Relaxed structures: CsAu

A uniaxial stress strained CsAu along [110]. Positive strain is tensile. The atoms and the rest of the lattice relaxed, so that the only stress is the imposed one.

CsAu (Pm-3m), -2% uniaxial strain along [110], relaxed in PBE:
{"group": "Cmmm", "cell": {"a": 6.059, "b": 6.216, "c": 4.395}, "sites": [["Au", "2c", 0, 0.5, 0.5], ["Cs", "2a", 0, 0, 0]]}

CsAu (Pm-3m), -1% uniaxial strain along [110], relaxed in PBE:
{"group": "Cmmm", "cell": {"a": 6.121, "b": 6.199, "c": 4.383}, "sites": [["Au", "2c", 0, 0.5, 0.5], ["Cs", "2a", 0, 0, 0]]}

CsAu (Pm-3m), +1% uniaxial strain along [110], relaxed in PBE:
{"group": "Cmmm", "cell": {"a": 6.166, "b": 6.244, "c": 4.362}, "sites": [["Au", "2c", 0, 0.5, 0.5], ["Cs", "2a", 0, 0, 0]]}

CsAu (Pm-3m), +2% uniaxial strain along [110], relaxed in PBE:
{"group": "Cmmm", "cell": {"a": 6.149, "b": 6.306, "c": 4.355}, "sites": [["Au", "2c", 0, 0.5, 0.5], ["Cs", "2a", 0, 0, 0]]}

CsAu (Pm-3m), +2% uniaxial strain along [110], other dimensions held, relaxed in PBE:
{"group": "Cmmm", "cell": {"a": 6.182, "b": 6.306, "c": 4.372}, "sites": [["Au", "2c", 0, 0.5, 0.5], ["Cs", "2a", 0, 0, 0]]}
